Relaxed structures from a DFT study of interstitial Na in InSe (R3m)

They can include metastable forms and reference structures, such as a clean host or a free molecule. Learned potentials proposed many of the starting structures, and made any amorphous part.

A periodic cell (In24NaSe24, charge +1), relaxed in r2SCAN+rVV10:
49
Lattice="-8.0384 2.3205 -8.4174 -2.0096 -8.1217 -8.4174 -10.048 1.1602 8.4174" pbc="T T T"
In -10.041 -5.806 -14.079
Se -10.092 -3.48 -12.809
Se -10.11 -5.827 -9.769
Se -6.044 -5.85 -9.786
Se -8.078 -2.312 -9.796
Se -12.102 -2.299 -9.527
In -8.075 -4.658 -8.571
In -16.072 -4.693 -8.401
In -12.069 -4.696 -8.389
In -10 -1.107 -8.445
In -14.062 -1.162 -8.097
In -8.095 -4.675 -5.806
In -3.968 -4.671 -5.821
In -6.018 -1.119 -5.808
In -10.101 -1.109 -5.669
In -12.034 2.232 -5.676
In -16.082 -4.667 -5.614
In -12.04 -4.65 -5.603
In -14.08 -1.172 -5.351
Se -6.023 -5.799 -4.566
Se -8.026 -2.328 -4.551
Se -3.989 -2.323 -4.574
Se -14.058 -5.822 -4.353
Se -10.001 -5.777 -4.353
Se -6.046 1.106 -4.387
Se -16.156 -2.374 -4.278
Se -11.978 -2.35 -4.283
Se -14.054 1.238 -4.292
Se -10.024 1.167 -4.339
Na -6.011 -3.478 -2.914
Se -12.002 -4.663 -1.355
Se -14.051 -1.153 -1.387
Se -10.025 -1.178 -1.32
Se -1.982 -1.152 -1.348
Se -12.057 2.348 -1.317
Se -16.058 2.364 -1.349
Se -7.985 -4.614 -1.103
Se -6.046 -1.211 -1.105
In -14.054 -3.501 -0.169
In -16.086 0.007 -0.158
In -12.051 0.001 -0.099
In -12.039 -6.96 -0.04
In -10.089 -3.456 0.017
In -8.103 0.032 0.024
In -3.95 -0.003 -0.031
In -11.965 0.047 2.689
In -10.064 -3.473 2.804
In -8.043 0.019 2.811
Se -10.055 -1.147 4.07

A periodic cell (In24NaSe24, charge -1), relaxed in r2SCAN+rVV10:
49
Lattice="-8.0384 2.3205 -8.4174 -2.0096 -8.1217 -8.4174 -10.048 1.1602 8.4174" pbc="T T T"
In -9.956 -5.785 -14.09
Se -10.053 -3.454 -12.863
Se -6.187 -5.954 -9.751
Se -8.242 -2.357 -9.755
Se -10.095 -5.798 -9.668
Se -12.151 -2.356 -9.438
In -4.128 -4.784 -8.599
In -6.171 -1.205 -8.619
In -16.086 -4.69 -8.478
In -8.089 -4.654 -8.429
In -10.098 -1.224 -8.254
In -12.133 -4.885 -8.244
In -14.166 -1.18 -8.171
In -6.008 -1.163 -5.865
In -4.002 -4.699 -5.841
In -16.012 -4.694 -5.694
In -7.988 -4.621 -5.642
In -11.986 -4.493 -5.502
In -9.963 -1.139 -5.482
In -11.998 2.339 -5.47
In -14.031 -1.181 -5.405
Se -3.71 -2.194 -5.201
Se -5.973 1.082 -4.451
Se -14.016 -5.813 -4.411
Se -16.153 -2.386 -4.378
Se -7.87 -2.309 -4.356
Se -9.96 -5.759 -4.329
Se -5.949 -5.704 -4.349
Se -9.905 1.223 -4.312
Se -11.952 -2.222 -4.134
Se -13.863 1.096 -4.083
Na -4.37 -2.389 -2.629
Se -14.324 -1.339 -1.506
Se -12.057 -4.693 -1.36
Se -10.073 -1.173 -1.381
Se -16.111 2.325 -1.381
Se -12.063 2.378 -1.367
Se -8.037 -4.623 -1.198
Se -2.119 -1.194 -1.096
Se -6.227 -1.153 -0.949
In -12.328 -0.123 -0.204
In -12.031 -6.962 -0.033
In -10.108 -3.436 -0.049
In -4.156 0.001 0.179
In -8.497 0.181 0.272
In -11.056 0.55 2.164
In -10.044 -3.402 2.74
In -7.784 -0.066 2.947
Se -9.992 -1.128 4.033

A periodic cell (In24NaSe24, atomic moments summing to 0.5 μB), relaxed in r2SCAN+rVV10:
49
Lattice="-8.0384 2.3205 -8.4174 -2.0096 -8.1217 -8.4174 -10.048 1.1602 8.4174" pbc="T T T"
In -9.999 -5.801 -14.066
Se -10.073 -3.464 -12.845
Se -6.158 -5.916 -9.768
Se -8.199 -2.364 -9.774
Se -10.103 -5.828 -9.638
Se -12.105 -2.335 -9.445
In -16.077 -4.678 -8.457
In -8.072 -4.65 -8.437
In -12.118 -4.783 -8.29
In -10.03 -1.193 -8.271
In -14.146 -1.204 -8.163
In -3.986 -4.751 -5.886
In -6.064 -1.115 -5.904
In -16.043 -4.678 -5.666
In -7.986 -4.61 -5.649
In -12.038 -4.628 -5.52
In -9.971 -1.154 -5.497
In -12.016 2.365 -5.479
In -14.056 -1.187 -5.406
Se -3.765 -2.212 -5.207
Se -5.939 -5.68 -4.358
Se -7.866 -2.301 -4.36
Se -5.999 1.081 -4.434
Se -14.08 -5.785 -4.308
Se -9.966 -5.753 -4.317
Se -16.156 -2.382 -4.343
Se -9.96 1.198 -4.303
Se -11.975 -2.305 -4.229
Se -13.993 1.165 -4.214
Na -4.332 -2.38 -2.632
Se -14.211 -1.271 -1.483
Se -12.016 -4.683 -1.361
Se -10.011 -1.173 -1.369
Se -16.089 2.355 -1.378
Se -12.046 2.407 -1.38
Se -8.017 -4.617 -1.199
Se -2.08 -1.175 -1.127
Se -6.135 -1.159 -0.95
In -12.171 -0.029 -0.255
In -14.131 -3.585 -0.226
In -16.174 -0.026 -0.241
In -12.011 -6.949 -0.019
In -10.084 -3.444 -0.027
In -8.286 0.065 0.188
In -4.066 0.051 0.171
In -11.477 0.322 2.428
In -10.05 -3.438 2.767
In -8 -0.011 2.944
Se -10.04 -1.194 4.138

A periodic cell (In64NaSe64, charge +1), relaxed in r2SCAN+rVV10:
129
Lattice="-16.0767 0 0 -8.0384 -13.9229 0 -8.0384 -4.641 16.8348" pbc="T T T"
In -16.137 -13.905 0.03
In -12.011 -13.903 0.024
In -20.11 -7.022 0.031
In -8.037 -7.021 0.031
In -18.046 -3.449 0.024
In -10.099 -3.448 0.031
In -6.034 -3.484 0.294
In -24.12 -13.924 2.75
In -20.102 -13.924 2.758
In -16.096 -13.92 2.811
In -12.046 -13.916 2.804
In -22.11 -10.444 2.758
In -18.093 -10.444 2.759
In -14.071 -10.446 2.762
In -10.051 -10.444 2.753
In -20.103 -6.978 2.811
In -16.082 -6.961 2.762
In -12.061 -6.962 2.763
In -8.043 -6.978 2.811
In -18.076 -3.472 2.804
In -14.071 -3.48 2.753
In -10.066 -3.474 2.811
In -6.036 -3.483 3.038
Se -20.104 -11.606 4.025
Se -16.084 -11.587 4.043
Se -12.057 -11.588 4.041
Se -8.043 -11.607 4.02
Se -18.078 -8.134 4.043
Se -14.072 -8.124 4.025
Se -10.066 -8.136 4.044
Se -16.064 -4.646 4.041
Se -12.08 -4.648 4.044
Se -14.075 -1.16 4.02
Se -14.069 -15.018 4.118
Se -6.035 -8.143 4.068
Se -20.041 -4.673 4.118
Se -8.103 -4.677 4.124
Se -10.071 -1.153 4.068
Se -1.997 -1.152 4.063
Se -18.12 -10.465 7.049
Se -14.066 -10.465 7.035
Se -16.094 -6.954 7.035
Se -12.041 -6.955 7.035
Se -24.11 -13.923 7.099
Se -20.102 -13.923 7.101
Se -16.095 -13.932 7.087
Se -12.038 -13.932 7.085
Se -22.105 -10.453 7.1
Se -10.014 -10.466 7.051
Se -20.11 -6.977 7.087
Se -8.026 -6.978 7.087
Se -18.081 -3.464 7.086
Se -10.053 -3.467 7.088
Se -6.029 -3.484 7.109
Se -14.067 -3.445 7.052
In -14.066 -12.778 8.313
In -16.094 -9.295 8.251
In -12.04 -9.294 8.253
In -18.096 -5.796 8.313
In -14.066 -5.784 8.254
In -10.038 -5.799 8.316
In -22.106 -12.766 8.376
In -18.093 -12.761 8.363
In -10.039 -12.762 8.364
In -20.095 -9.293 8.363
In -8.037 -9.294 8.363
In -6.029 -5.81 8.368
In -16.069 -2.318 8.364
In -12.065 -2.318 8.364
In -8.043 -2.321 8.368
In -4.013 -2.32 8.368
In -16.126 -9.313 11.015
In -12.004 -9.314 11.018
In -14.066 -5.742 11.018
In -14.065 -12.853 11.091
In -26.12 -12.763 11.15
In -18.089 -12.763 11.149
In -24.113 -9.287 11.149
In -20.095 -9.286 11.148
In -18.163 -5.757 11.091
In -9.972 -5.759 11.094
In -28.131 -16.244 11.154
In -24.111 -16.242 11.151
In -20.098 -16.242 11.15
In -16.075 -16.244 11.154
In -22.103 -12.762 11.159
In -22.104 -5.802 11.153
Se -14.066 -10.457 12.259
Se -16.087 -6.957 12.259
Se -12.048 -6.959 12.262
Se -24.116 -13.926 12.428
Se -20.091 -13.927 12.43
Se -16.075 -13.921 12.423
Se -12.058 -13.921 12.424
Se -22.104 -10.439 12.429
Se -18.065 -10.432 12.411
Se -10.067 -10.433 12.415
Se -20.091 -6.964 12.423
Se -8.04 -6.964 12.422
Se -18.083 -3.485 12.424
Se -14.066 -3.505 12.415
Se -10.049 -3.484 12.423
Se -6.027 -3.482 12.423
Na -14.071 -8.125 13.908
Se -24.12 -16.261 15.544
Se -20.106 -16.257 15.54
Se -28.139 -16.245 15.535
Se -16.082 -16.244 15.529
Se -26.142 -12.757 15.544
Se -22.112 -12.766 15.542
Se -18.083 -12.756 15.544
Se -14.074 -12.761 15.541
Se -24.133 -9.284 15.54
Se -20.089 -9.282 15.544
Se -22.109 -5.806 15.529
Se -18.089 -5.807 15.541
Se -10.059 -5.808 15.536
Se -16.048 -9.265 15.722
Se -12.1 -9.266 15.719
Se -14.075 -5.846 15.719
In -26.13 -15.085 16.809
In -22.113 -15.088 16.814
In -18.092 -15.086 16.803
In -14.073 -15.092 16.807
In -24.123 -11.606 16.814
In -20.102 -11.606 16.815
In -22.112 -8.125 16.803
In -20.108 -4.64 16.807
In -8.038 -4.64 16.799

A periodic cell (In24NaSe24, charge +1), relaxed in HSE06:
49
Lattice="-8.0384 2.3205 -8.4174 -2.0096 -8.1217 -8.4174 -10.048 1.1602 8.4174" pbc="T T T"
In -10.044 -5.809 -14.083
Se -10.09 -3.485 -12.831
Se -6.043 -5.847 -9.764
Se -8.078 -2.314 -9.765
Se -10.104 -5.832 -9.741
Se -12.109 -2.3 -9.516
In -8.069 -4.66 -8.564
In -16.074 -4.695 -8.395
In -12.064 -4.692 -8.39
In -10.01 -1.117 -8.441
In -14.069 -1.162 -8.103
In -8.086 -4.672 -5.804
In -3.966 -4.67 -5.82
In -6.022 -1.115 -5.813
In -10.094 -1.112 -5.668
In -12.037 2.242 -5.673
In -16.078 -4.665 -5.615
In -12.044 -4.644 -5.608
In -14.079 -1.172 -5.361
Se -6.018 -5.792 -4.577
Se -8.018 -2.328 -4.565
Se -3.999 -2.321 -4.589
Se -14.054 -5.82 -4.376
Se -10.001 -5.775 -4.384
Se -6.042 1.11 -4.411
Se -10.029 1.166 -4.365
Se -16.15 -2.368 -4.306
Se -11.981 -2.344 -4.309
Se -14.051 1.23 -4.317
Na -6.013 -3.48 -2.914
Se -14.049 -1.157 -1.361
Se -12.002 -4.659 -1.328
Se -10.025 -1.173 -1.296
Se -1.995 -1.156 -1.319
Se -12.055 2.348 -1.291
Se -16.062 2.364 -1.324
Se -7.99 -4.619 -1.089
Se -6.041 -1.216 -1.099
In -14.056 -3.502 -0.165
In -16.082 0.008 -0.158
In -12.051 0.002 -0.091
In -10.087 -3.452 0.02
In -8.091 0.022 0.024
In -3.963 0.001 -0.027
In -11.974 0.045 2.692
In -10.066 -3.475 2.801
In -8.036 0.017 2.806
Se -10.051 -1.147 4.041
In -10.036 1.162 8.379

A periodic cell (In24NaSe24, net moment 1 μB), relaxed in HSE06:
49
Lattice="-8.0384 2.3205 -8.4174 -2.0096 -8.1217 -8.4174 -10.048 1.1602 8.4174" pbc="T T T"
In -10.05 -5.813 -14.087
Se -10.095 -3.485 -12.842
Se -6.036 -5.839 -9.792
Se -8.069 -2.314 -9.798
Se -10.1 -5.832 -9.735
Se -12.103 -2.296 -9.504
In -8.05 -4.649 -8.58
In -16.075 -4.697 -8.39
In -12.053 -4.689 -8.38
In -9.983 -1.105 -8.448
In -14.06 -1.161 -8.089
In -8.095 -4.677 -5.81
In -3.97 -4.675 -5.836
In -6.029 -1.121 -5.829
In -10.117 -1.114 -5.664
In -12.043 2.226 -5.669
In -16.073 -4.659 -5.604
In -12.054 -4.656 -5.593
In -14.093 -1.181 -5.343
Se -6.022 -5.795 -4.579
Se -8.022 -2.331 -4.568
Se -4.001 -2.324 -4.608
Se -14.065 -5.823 -4.355
Se -10.004 -5.779 -4.372
Se -6.044 1.101 -4.425
Se -10.024 1.165 -4.351
Se -16.162 -2.374 -4.282
Se -11.998 -2.36 -4.29
Se -14.068 1.224 -4.304
Na -6.007 -3.478 -2.914
Se -14.045 -1.149 -1.38
Se -11.996 -4.658 -1.343
Se -10.019 -1.167 -1.292
Se -1.991 -1.152 -1.345
Se -16.057 2.374 -1.336
Se -12.046 2.356 -1.285
Se -7.986 -4.613 -1.079
Se -6.032 -1.218 -1.084
In -14.053 -3.499 -0.187
In -16.085 0.011 -0.18
In -12.056 0.003 -0.09
In -10.096 -3.449 0.025
In -8.084 0.024 0.033
In -3.94 0.017 -0.033
In -11.96 0.053 2.698
In -10.058 -3.471 2.812
In -8.055 0.01 2.82
Se -10.063 -1.153 4.066
In -10.041 1.161 8.367

A periodic cell (In24NaSe24, charge -1), relaxed in HSE06:
49
Lattice="-8.0384 2.3205 -8.4174 -2.0096 -8.1217 -8.4174 -10.048 1.1602 8.4174" pbc="T T T"
In -9.96 -5.783 -14.089
Se -10.048 -3.448 -12.884
Se -6.181 -5.953 -9.73
Se -8.24 -2.361 -9.737
Se -10.1 -5.8 -9.648
Se -12.15 -2.348 -9.429
In -4.124 -4.781 -8.595
In -6.173 -1.201 -8.617
In -16.088 -4.689 -8.474
In -8.09 -4.658 -8.426
In -10.099 -1.22 -8.258
In -12.138 -4.881 -8.247
In -14.162 -1.177 -8.174
In -6.009 -1.166 -5.862
In -4.006 -4.695 -5.835
In -16.008 -4.691 -5.693
In -7.987 -4.619 -5.64
In -11.979 -4.505 -5.507
In -9.971 -1.142 -5.485
In -11.992 2.339 -5.473
In -14.033 -1.182 -5.41
Se -3.722 -2.199 -5.204
Se -5.971 1.085 -4.472
Se -14.01 -5.812 -4.433
Se -5.952 -5.709 -4.363
Se -16.148 -2.386 -4.391
Se -7.878 -2.306 -4.373
Se -9.955 -5.76 -4.338
Se -9.906 1.215 -4.323
Se -11.96 -2.231 -4.155
Se -13.867 1.099 -4.109
Na -4.367 -2.385 -2.63
Se -14.321 -1.335 -1.488
Se -12.059 -4.693 -1.352
Se -10.069 -1.175 -1.362
Se -16.107 2.326 -1.372
Se -12.068 2.375 -1.35
Se -8.039 -4.622 -1.176
Se -2.116 -1.189 -1.08
Se -6.219 -1.158 -0.944
In -12.323 -0.124 -0.201
In -12.029 -6.961 -0.035
In -10.113 -3.437 -0.047
In -4.159 -0.005 0.178
In -8.502 0.185 0.278
In -11.049 0.549 2.161
In -10.035 -3.401 2.739
In -7.795 -0.064 2.949
Se -9.993 -1.131 4.021

A periodic cell (In24NaSe24, net moment 1 μB), relaxed in HSE06:
49
Lattice="-8.0384 2.3205 -8.4174 -2.0096 -8.1217 -8.4174 -10.048 1.1602 8.4174" pbc="T T T"
In -10.003 -5.802 -14.068
Se -10.067 -3.463 -12.865
Se -8.199 -2.363 -9.761
Se -6.154 -5.917 -9.75
Se -10.106 -5.827 -9.614
Se -12.106 -2.337 -9.429
In -16.082 -4.679 -8.455
In -8.069 -4.649 -8.434
In -12.132 -4.791 -8.292
In -10.032 -1.195 -8.271
In -14.148 -1.206 -8.166
In -3.988 -4.746 -5.88
In -6.06 -1.117 -5.9
In -16.041 -4.669 -5.665
In -7.989 -4.617 -5.648
In -12.03 -4.63 -5.525
In -9.979 -1.154 -5.499
In -12.016 2.361 -5.481
In -14.053 -1.183 -5.41
Se -3.769 -2.214 -5.205
Se -5.997 1.087 -4.453
Se -5.941 -5.687 -4.373
Se -16.146 -2.376 -4.35
Se -7.874 -2.304 -4.383
Se -14.075 -5.774 -4.326
Se -9.965 -5.753 -4.32
Se -9.964 1.195 -4.314
Se -11.978 -2.309 -4.24
Se -14 1.172 -4.231
Na -4.317 -2.382 -2.625
Se -14.208 -1.264 -1.469
Se -12.02 -4.684 -1.357
Se -10.014 -1.183 -1.36
Se -16.087 2.353 -1.372
Se -12.06 2.407 -1.377
Se -8.025 -4.619 -1.182
Se -2.072 -1.175 -1.107
Se -6.13 -1.164 -0.943
In -12.163 -0.024 -0.252
In -14.13 -3.583 -0.223
In -16.177 -0.025 -0.238
In -12.006 -6.946 -0.019
In -10.092 -3.448 -0.023
In -4.066 0.044 0.17
In -8.288 0.057 0.182
In -11.469 0.328 2.428
In -10.041 -3.439 2.768
In -8.005 -0.003 2.937
Se -10.031 -1.195 4.122

A periodic cell (In24NaSe24, charge +1), relaxed in DD-RSH-CAM:
49
Lattice="-8.0384 2.3205 -8.4174 -2.0096 -8.1217 -8.4174 -10.048 1.1602 8.4174" pbc="T T T"
In -10.044 -5.81 -14.073
Se -10.09 -3.485 -12.821
Se -10.104 -5.832 -9.751
Se -6.044 -5.848 -9.774
Se -8.079 -2.314 -9.775
Se -12.111 -2.298 -9.526
In -8.069 -4.66 -8.574
In -10.012 -1.117 -8.45
In -16.073 -4.694 -8.404
In -12.064 -4.691 -8.399
In -14.07 -1.162 -8.107
In -8.087 -4.672 -5.797
In -3.965 -4.67 -5.813
In -6.022 -1.114 -5.806
In -10.092 -1.113 -5.659
In -12.036 2.244 -5.664
In -16.077 -4.665 -5.606
In -12.043 -4.643 -5.599
In -14.079 -1.172 -5.349
Se -6.018 -5.79 -4.567
Se -8.016 -2.33 -4.555
Se -4.001 -2.322 -4.579
Se -14.053 -5.821 -4.366
Se -10 -5.775 -4.374
Se -6.042 1.109 -4.401
Se -10.029 1.165 -4.355
Se -16.151 -2.369 -4.296
Se -11.979 -2.344 -4.299
Se -14.05 1.23 -4.307
Na -6.013 -3.48 -2.913
Se -14.049 -1.156 -1.371
Se -12.002 -4.659 -1.337
Se -10.025 -1.173 -1.306
Se -1.996 -1.156 -1.33
Se -12.055 2.348 -1.301
Se -16.062 2.365 -1.334
Se -7.988 -4.618 -1.099
Se -6.041 -1.218 -1.109
In -14.057 -3.503 -0.174
In -16.083 0.008 -0.168
In -12.051 0.002 -0.101
In -10.086 -3.452 0.011
In -8.09 0.021 0.015
In -3.964 0 -0.036
In -11.975 0.044 2.701
In -10.066 -3.475 2.81
In -8.035 0.017 2.815
Se -10.051 -1.147 4.05
In -10.037 1.162 8.37

A periodic cell (In24NaSe24, net moment 1 μB), relaxed in DD-RSH-CAM:
49
Lattice="-8.0384 2.3205 -8.4174 -2.0096 -8.1217 -8.4174 -10.048 1.1602 8.4174" pbc="T T T"
In -10.047 -5.811 -14.082
Se -10.09 -3.481 -12.838
Se -6.034 -5.835 -9.807
Se -8.065 -2.316 -9.817
Se -10.099 -5.833 -9.739
Se -12.099 -2.289 -9.512
In -8.046 -4.647 -8.591
In -9.971 -1.103 -8.454
In -16.076 -4.699 -8.397
In -12.049 -4.683 -8.385
In -14.053 -1.158 -8.088
In -8.098 -4.68 -5.806
In -3.968 -4.676 -5.833
In -6.03 -1.121 -5.827
In -10.133 -1.113 -5.657
In -12.049 2.215 -5.662
In -16.068 -4.654 -5.597
In -12.057 -4.661 -5.585
In -14.095 -1.181 -5.332
Se -6.022 -5.798 -4.574
Se -8.027 -2.332 -4.563
Se -4.002 -2.325 -4.602
Se -10.006 -5.782 -4.362
Se -6.04 1.101 -4.422
Se -14.069 -5.822 -4.342
Se -16.164 -2.374 -4.266
Se -12.007 -2.369 -4.274
Se -14.079 1.222 -4.29
Se -10.021 1.167 -4.343
Na -6.008 -3.478 -2.914
Se -11.997 -4.659 -1.355
Se -14.05 -1.152 -1.397
Se -1.991 -1.151 -1.353
Se -10.02 -1.164 -1.293
Se -16.058 2.375 -1.348
Se -12.042 2.356 -1.288
Se -7.982 -4.61 -1.082
Se -6.026 -1.219 -1.091
In -14.052 -3.499 -0.197
In -16.086 0.012 -0.191
In -12.065 -0.001 -0.093
In -10.1 -3.45 0.019
In -8.078 0.023 0.029
In -3.935 0.023 -0.039
In -11.955 0.056 2.705
In -10.049 -3.468 2.819
In -8.062 0.008 2.829
Se -10.066 -1.156 4.079
In -10.041 1.161 8.358

A periodic cell (In24NaSe24, charge -1), relaxed in DD-RSH-CAM:
49
Lattice="-8.0384 2.3205 -8.4174 -2.0096 -8.1217 -8.4174 -10.048 1.1602 8.4174" pbc="T T T"
In -9.959 -5.783 -14.08
Se -10.047 -3.448 -12.874
Se -6.181 -5.953 -9.741
Se -10.1 -5.8 -9.657
Se -8.24 -2.36 -9.747
Se -12.151 -2.346 -9.438
In -4.124 -4.782 -8.603
In -6.172 -1.201 -8.626
In -16.088 -4.689 -8.483
In -8.089 -4.658 -8.436
In -12.136 -4.878 -8.255
In -10.099 -1.221 -8.265
In -14.164 -1.178 -8.18
In -6.009 -1.164 -5.856
In -4.005 -4.697 -5.828
In -16.008 -4.693 -5.685
In -7.986 -4.619 -5.632
In -11.979 -4.504 -5.498
In -9.969 -1.143 -5.474
In -11.992 2.34 -5.462
In -14.033 -1.182 -5.4
Se -3.722 -2.199 -5.197
Se -5.971 1.085 -4.461
Se -14.009 -5.814 -4.425
Se -5.951 -5.708 -4.353
Se -16.149 -2.387 -4.383
Se -7.875 -2.306 -4.363
Se -9.955 -5.76 -4.331
Se -9.905 1.215 -4.313
Se -11.96 -2.231 -4.144
Se -13.866 1.099 -4.099
Na -4.366 -2.385 -2.631
Se -14.32 -1.335 -1.496
Se -12.059 -4.693 -1.361
Se -10.072 -1.171 -1.368
Se -16.108 2.327 -1.381
Se -12.067 2.375 -1.358
Se -8.041 -4.622 -1.186
Se -2.12 -1.19 -1.088
Se -6.218 -1.16 -0.955
In -12.324 -0.122 -0.212
In -10.114 -3.436 -0.056
In -4.16 -0.002 0.171
In -8.495 0.183 0.27
In -11.057 0.544 2.168
In -10.036 -3.4 2.748
In -7.793 -0.064 2.957
Se -9.993 -1.128 4.028
In -10.022 1.159 8.374

A periodic cell (In24NaSe24, net moment 1 μB), relaxed in DD-RSH-CAM:
49
Lattice="-8.0384 2.3205 -8.4174 -2.0096 -8.1217 -8.4174 -10.048 1.1602 8.4174" pbc="T T T"
In -10.002 -5.802 -14.059
Se -10.067 -3.463 -12.854
Se -6.154 -5.916 -9.76
Se -8.199 -2.362 -9.771
Se -10.105 -5.826 -9.624
Se -12.107 -2.335 -9.44
In -16.082 -4.679 -8.464
In -8.069 -4.649 -8.444
In -12.131 -4.789 -8.301
In -10.032 -1.196 -8.277
In -14.149 -1.206 -8.172
In -3.987 -4.748 -5.873
In -6.061 -1.115 -5.893
In -16.041 -4.671 -5.657
In -7.989 -4.616 -5.639
In -12.029 -4.63 -5.517
In -9.977 -1.155 -5.488
In -12.016 2.362 -5.471
In -14.053 -1.183 -5.4
Se -3.771 -2.215 -5.198
Se -5.941 -5.686 -4.363
Se -7.872 -2.304 -4.372
Se -5.997 1.087 -4.443
Se -14.073 -5.778 -4.32
Se -9.964 -5.753 -4.311
Se -16.147 -2.377 -4.343
Se -9.964 1.195 -4.304
Se -11.977 -2.309 -4.229
Se -13.999 1.171 -4.22
Na -4.318 -2.382 -2.626
Se -14.204 -1.262 -1.476
Se -12.02 -4.684 -1.366
Se -10.017 -1.181 -1.368
Se -16.088 2.353 -1.381
Se -12.059 2.405 -1.385
Se -8.025 -4.619 -1.191
Se -2.076 -1.176 -1.116
Se -6.129 -1.165 -0.953
In -12.162 -0.023 -0.26
In -14.129 -3.582 -0.231
In -16.176 -0.024 -0.247
In -12.008 -6.947 -0.028
In -10.092 -3.448 -0.033
In -4.067 0.046 0.164
In -8.286 0.057 0.174
In -11.474 0.325 2.434
In -10.043 -3.438 2.776
In -8.002 -0.002 2.945
Se -10.033 -1.191 4.128
